LaCu6As2 (P4/mmm)

LaCu6As2 was derived from SrCu6As2 (P4/mmm) by replacing Sr by La.

How was it computed?
Structure relaxed by r2SCAN in the program VASP. Also run on that structure: the hybrid HSE06 (VASP). Relaxed separately: PBEsol (VASP) and the machine-learned potential PET-OMAD-S.

Computing times, on virtual CPUs of a shared Intel Xeon server
Method | k-points | One run
r2SCAN (VASP) | 8×8×4 | not given
r2SCAN (GPAW) | 8×8×4 | 2.2 min on 8 CPUs
PBEsol (VASP) | 8×8×4 | not given
mBEEF (VASP) | 8×8×4 | not given
HSE06 (VASP) | 8×8×4 | not given
PET-OMAD-S | n/a | under 1 s on 1 CPU
One run is the wall time to compute the 9-atom cell from scratch, at fixed geometry with those k-points, plus any analysis of its bands, orbitals and charges, which differs between methods. HSE06 (VASP) takes its exact exchange from every second k-point along each axis.

HSE06 tends to make a metal's bands too wide and its moments too large, so a GGA is often nearer to measurement. The density of states is a broadened average over interpolated bands, and can be 20% or more from the value at the Fermi level itself.

What does the calculation predict?
Formation energy (eV/atom): r2SCAN gives −0.391, PBEsol gives −0.350, PET-OMAD-S gives −0.344
Volume per atom (Å³): r2SCAN gives 15.53, PBEsol gives 15.11, PET-OMAD-S gives 15.17
Bulk modulus (GPa): PET-OMAD-S gives 102
Density of states at E_F (states/eV per atom): r2SCAN gives 0.33, HSE06 gives 0.24, PBEsol gives 0.36

It has no band gap in r2SCAN. It has none in HSE06 either.

What is known of its stability?
At 0 K, PET-OMAD-S finds no imaginary vibration in a supercell of 36 atoms.

Where are the atoms?
The crystal is tetragonal (P4/mmm). Its primitive cell in POSCAR format:
LaCu6As2
1.0
3.9979 0 0
0 3.9979 0
0 0 8.7449
Cu As La
6 2 1
Direct
0 0 0.5
0.5 0.5 0.5
0 0.5 0.3294
0 0.5 0.6706
0.5 0 0.3294
0.5 0 0.6706
0.5 0.5 0.1717
0.5 0.5 0.8283
0 0 0